Relaxed structures: Mo3VS4Te4

In Mo3VS4Te4, one Te atom in 8 (site 3 of 4) was replaced by Cl, As or I. All runs used one cell of 24 atoms, in which the atoms and the lattice relaxed.

Mo3VS4Te4 (Pm), relaxed in r2SCAN+D3(BJ):
{"group": "Pm", "cell": {"a": 5.816, "b": 3.35, "c": 13.147, "beta": 90.01}, "sites": [["Mo", "1a", 0.8338, 0, 0.2302], ["Mo", "1b", 0.3351, 0.5, 0.2314], ["Mo", "1b", 0.6945, 0.5, 0.7581], ["S", "1a", 0.1679, 0, 0.1208], ["S", "1a", 0.8355, 0, 0.6407], ["S", "1a", 0.8358, 0, 0.8744], ["S", "1b", 0.6672, 0.5, 0.1199], ["Te", "1a", 0.1662, 0, 0.3748], ["Te", "1b", 0.3305, 0.5, 0.6266], ["Te", "1b", 0.3306, 0.5, 0.8896], ["Te", "1b", 0.6692, 0.5, 0.3753], ["V", "1a", 0.1337, 0, 0.7581]]}

Mo3VS4Te4 (Pm), relaxed in rVV10:
{"group": "Pm", "cell": {"a": 5.912, "b": 3.407, "c": 13.277, "beta": 90.01}, "sites": [["Mo", "1a", 0.3348, 0, 0.231], ["Mo", "1a", 0.6954, 0, 0.7581], ["Mo", "1b", 0.8332, 0.5, 0.2297], ["S", "1a", 0.6666, 0, 0.1192], ["S", "1b", 0.1676, 0.5, 0.1202], ["S", "1b", 0.836, 0.5, 0.6403], ["S", "1b", 0.8361, 0.5, 0.8749], ["Te", "1a", 0.3309, 0, 0.6257], ["Te", "1a", 0.3311, 0, 0.8909], ["Te", "1a", 0.6689, 0, 0.3761], ["Te", "1b", 0.1656, 0.5, 0.3756], ["V", "1b", 0.1339, 0.5, 0.7583]]}

Mo3VS4Te4 (Pm), relaxed in r2SCAN+D3(BJ)-ATM:
{"group": "Pm", "cell": {"a": 5.826, "b": 3.356, "c": 13.278, "beta": 90.01}, "sites": [["Mo", "1a", 0.3351, 0, 0.2314], ["Mo", "1a", 0.6944, 0, 0.7582], ["Mo", "1b", 0.8339, 0.5, 0.2304], ["S", "1a", 0.6673, 0, 0.1211], ["S", "1b", 0.1679, 0.5, 0.1219], ["S", "1b", 0.8354, 0.5, 0.6421], ["S", "1b", 0.8357, 0.5, 0.8732], ["Te", "1a", 0.3304, 0, 0.6277], ["Te", "1a", 0.3307, 0, 0.8886], ["Te", "1a", 0.6691, 0, 0.3738], ["Te", "1b", 0.1665, 0.5, 0.3734], ["V", "1b", 0.1337, 0.5, 0.7582]]}

Mo3VS4Te4 (Pm), relaxed in HSE06+D3(BJ):
{"group": "Pm", "cell": {"a": 5.689, "b": 3.273, "c": 12.593, "beta": 90.13}, "sites": [["Mo", "1a", 0.3359, 0, 0.7678], ["Mo", "1a", 0.6954, 0, 0.2429], ["Mo", "1b", 0.8336, 0.5, 0.7695], ["S", "1a", 0.6677, 0, 0.8849], ["S", "1b", 0.1689, 0.5, 0.8833], ["S", "1b", 0.836, 0.5, 0.1209], ["S", "1b", 0.8366, 0.5, 0.3662], ["Te", "1a", 0.3294, 0, 0.1068], ["Te", "1a", 0.3306, 0, 0.3786], ["Te", "1a", 0.6695, 0, 0.6177], ["Te", "1b", 0.1648, 0.5, 0.6185], ["V", "1b", 0.1317, 0.5, 0.243]]}

Cl substituting for Te (site 3 of 4) in Mo3VS4Te4 (Pm), 1 in 8, relaxed in r2SCAN+D3(BJ):
24
Lattice="0 -6.6515 0 5.7763 -3.3258 0.0201 0.0461 3.3258 12.9989" pbc="T T T"
S 4.773 -8.314 1.638
S 1.931 -6.684 1.622
S 4.799 -4.989 1.604
S 1.931 -3.293 1.622
Mo 3.848 -6.631 3.109
Mo 0.949 -4.989 3.058
Mo 3.848 -3.346 3.109
Mo 0.913 -1.663 3.088
Cl 4.788 -4.989 4.694
Te 1.891 -3.332 5.009
Te 4.815 -1.663 5.007
Te 1.891 0.006 5.009
Te 3.936 -6.642 8.079
Te 3.936 -3.335 8.079
S 1.005 -4.989 8.255
S 1.01 -1.663 8.257
V 5.059 -4.989 9.819
Mo 1.831 -3.327 9.796
V 5.047 -1.663 9.811
Mo 1.831 0.001 9.796
S 1.005 -1.663 11.336
S 0.996 1.663 11.33
Te 3.919 -3.326 11.55
Te 3.919 0 11.55

Cl substituting for Te (site 3 of 4) in Mo3VS4Te4 (Pm), 1 in 8, relaxed in rVV10:
24
Lattice="0 -6.7623 0 5.866 -3.3812 0.0245 0.0562 3.3812 13.1529" pbc="T T T"
S 4.849 -8.453 1.645
S 1.963 -6.796 1.626
S 4.876 -5.072 1.612
S 1.963 -3.347 1.626
Mo 3.907 -6.741 3.134
Mo 0.968 -5.072 3.079
Mo 3.907 -3.403 3.134
Mo 0.93 -1.691 3.112
Cl 4.863 -5.072 4.755
Te 1.92 -3.387 5.072
Te 4.889 -1.691 5.068
Te 1.92 0.006 5.072
Te 4.007 -6.752 8.175
Te 4.007 -3.392 8.175
S 1.03 -5.072 8.361
S 1.036 -1.691 8.361
V 5.147 -5.072 9.949
Mo 1.867 -3.382 9.923
V 5.132 -1.691 9.941
Mo 1.867 0.001 9.923
S 1.029 -1.691 11.484
S 1.019 1.691 11.476
Te 3.986 -3.381 11.712
Te 3.986 0 11.712

Cl substituting for Te (site 3 of 4) in Mo3VS4Te4 (Pm), 1 in 8, relaxed in HSE06+D3(BJ):
24
Lattice="0 -6.5 0 5.6459 -3.25 0.0214 0.0497 3.25 12.5042" pbc="T T T"
S 4.672 -8.125 1.519
S 1.888 -6.531 1.499
S 4.696 -4.875 1.488
S 1.888 -3.219 1.499
Mo 0.936 -4.875 2.945
Mo 3.758 -6.48 2.996
Mo 3.758 -3.27 2.996
Mo 0.899 -1.625 2.976
Cl 4.683 -4.875 4.559
Te 1.847 -3.255 4.898
Te 4.713 -1.625 4.888
Te 1.847 0.005 4.898
Te 3.855 -6.485 7.723
Te 3.855 -3.265 7.723
S 0.978 -4.875 7.869
S 0.986 -1.625 7.87
V 4.957 -4.875 9.448
Mo 1.785 -3.251 9.418
V 4.936 -1.625 9.433
Mo 1.785 0.001 9.418
S 0.983 -1.625 10.971
S 0.969 1.625 10.96
Te 3.835 -3.25 11.158
Te 3.835 0 11.158

As substituting for Te (site 3 of 4) in Mo3VS4Te4 (Pm), 1 in 8, relaxed in r2SCAN+D3(BJ):
24
Lattice="0 -6.6922 0 5.8065 -3.3461 0.0351 0.0807 3.3461 12.9375" pbc="T T T"
S 4.848 -8.365 1.629
S 1.942 -6.687 1.604
S 4.838 -5.019 1.58
S 1.942 -3.351 1.604
Mo 3.879 -6.665 3.04
Mo 0.972 -5.019 3.012
Mo 3.879 -3.374 3.04
Mo 0.933 -1.673 3.006
As 4.828 -5.019 4.75
Te 1.915 -3.339 4.923
Te 4.831 -1.673 4.925
Te 1.915 -0.007 4.923
Te 3.981 -6.681 8.08
Te 3.981 -3.357 8.08
S 1.039 -5.019 8.26
S 1.041 -1.673 8.258
V 5.112 -5.019 9.82
Mo 1.855 -3.345 9.791
V 5.101 -1.673 9.812
Mo 1.855 -0.001 9.791
S 1.027 -1.673 11.328
S 1.021 1.673 11.321
Te 3.957 -3.347 11.546
Te 3.957 0.001 11.546

As substituting for Te (site 3 of 4) in Mo3VS4Te4 (Pm), 1 in 8, relaxed in rVV10:
24
Lattice="0 -6.8009 0 5.8999 -3.4005 0.0428 0.0983 3.4005 13.1026" pbc="T T T"
S 4.935 -8.501 1.65
S 1.984 -6.796 1.621
S 4.926 -5.101 1.599
S 1.984 -3.405 1.621
Mo 0.997 -5.101 3.043
Mo 0.956 -1.7 3.038
Mo 3.95 -6.772 3.077
Mo 3.95 -3.429 3.077
As 4.912 -5.101 4.827
Te 1.951 -3.394 4.994
Te 4.916 -1.7 4.997
Te 1.951 -0.007 4.994
Te 4.055 -6.789 8.18
Te 4.055 -3.412 8.18
S 1.065 -5.101 8.367
S 1.068 -1.7 8.366
Mo 1.893 -3.4 9.921
V 5.192 -1.7 9.945
Mo 1.893 -0.001 9.921
V 5.202 -5.101 9.954
S 1.05 -1.7 11.477
S 1.043 1.7 11.471
Te 4.026 -3.402 11.714
Te 4.026 0.001 11.714

I substituting for Te (site 3 of 4) in Mo3VS4Te4 (Pm), 1 in 8, relaxed in r2SCAN+D3(BJ):
24
Lattice="0 -6.7094 0 5.8279 -3.3547 -0.0068 -0.0152 3.3547 13.012" pbc="T T T"
S 4.829 -8.387 1.582
S 1.946 -6.725 1.574
S 4.846 -5.032 1.601
S 1.946 -3.339 1.574
Mo 0.966 -5.032 3.025
Mo 0.972 -1.677 3.042
Mo 3.872 -6.716 3.056
Mo 3.872 -3.348 3.056
Te 1.925 -3.361 4.947
Te 4.869 -1.677 4.941
Te 1.925 0.007 4.947
I 4.859 -5.032 4.987
Te 3.889 -6.711 8.105
Te 3.889 -3.353 8.105
S 0.941 -5.032 8.271
S 0.939 -1.677 8.269
V 5.034 -5.032 9.81
Mo 1.765 -3.354 9.806
V 5.038 -1.677 9.811
Mo 1.765 -0.001 9.806
S 0.944 -1.677 11.34
S 0.947 1.677 11.341
Te 3.889 -3.354 11.533
Te 3.889 -0.001 11.533

I substituting for Te (site 3 of 4) in Mo3VS4Te4 (Pm), 1 in 8, relaxed in rVV10:
24
Lattice="0 -6.8248 0 5.9215 -3.4124 -0.0076 -0.0171 3.4124 13.1645" pbc="T T T"
S 4.907 -8.531 1.584
S 1.978 -6.841 1.574
S 4.924 -5.119 1.606
S 1.978 -3.396 1.574
Mo 0.983 -5.119 3.043
Mo 3.934 -6.832 3.076
Mo 3.934 -3.405 3.076
Mo 0.99 -1.706 3.06
I 4.939 -5.119 5.047
Te 1.957 -3.419 5.004
Te 4.949 -1.706 4.995
Te 1.957 0.006 5.004
Te 3.949 -6.827 8.2
Te 3.949 -3.41 8.2
S 0.953 -5.119 8.376
S 0.951 -1.706 8.374
V 5.113 -5.119 9.937
Mo 1.789 -3.412 9.932
V 5.118 -1.706 9.937
Mo 1.789 -0.001 9.932
S 0.957 -1.706 11.486
S 0.961 1.706 11.487
Te 3.948 -3.412 11.69
Te 3.948 -0.001 11.69

I substituting for Te (site 3 of 4) in Mo3VS4Te4 (Pm), 1 in 8, relaxed in r2SCAN+D3(BJ)-ATM:
24
Lattice="0 -6.7215 0 5.8386 -3.3607 -0.0068 -0.0152 3.3607 13.1249" pbc="T T T"
S 4.837 -8.402 1.614
S 1.949 -6.738 1.607
S 4.854 -5.041 1.635
S 1.949 -3.344 1.607
Mo 3.878 -6.73 3.088
Mo 0.966 -5.041 3.058
Mo 3.878 -3.353 3.088
Mo 0.974 -1.68 3.074
I 4.866 -5.041 5.021
Te 1.928 -3.367 4.977
Te 4.877 -1.68 4.972
Te 1.928 0.006 4.977
Te 3.897 -6.723 8.183
Te 3.897 -3.359 8.183
S 0.943 -5.041 8.353
S 0.942 -1.68 8.351
V 5.044 -5.041 9.891
Mo 1.769 -3.36 9.886
V 5.048 -1.68 9.891
Mo 1.769 -0.001 9.886
S 0.947 -1.68 11.419
S 0.949 1.68 11.42
Te 3.896 -3.36 11.616
Te 3.896 -0.001 11.616

I substituting for Te (site 3 of 4) in Mo3VS4Te4 (Pm), 1 in 8, relaxed in HSE06+D3(BJ):
24
Lattice="0 -6.5496 0 5.6975 -3.2748 -0.0091 -0.0207 3.2748 12.493" pbc="T T T"
S 4.723 -8.187 1.464
S 1.901 -6.564 1.453
S 4.737 -4.912 1.474
S 1.901 -3.26 1.453
Mo 3.784 -6.552 2.942
Mo 0.947 -4.912 2.908
Mo 3.784 -3.272 2.942
Mo 0.947 -1.637 2.925
I 4.755 -4.912 4.834
Te 1.879 -3.282 4.837
Te 4.766 -1.637 4.825
Te 1.879 0.007 4.837
Te 3.8 -6.551 7.725
Te 3.8 -3.273 7.725
S 0.909 -4.912 7.861
S 0.908 -1.637 7.859
V 4.92 -4.912 9.409
Mo 1.715 -3.275 9.402
V 4.924 -1.637 9.408
Mo 1.715 0 9.402
S 0.913 -1.637 10.946
S 0.915 1.637 10.946
Te 3.801 -3.274 11.115
Te 3.801 -0.001 11.115
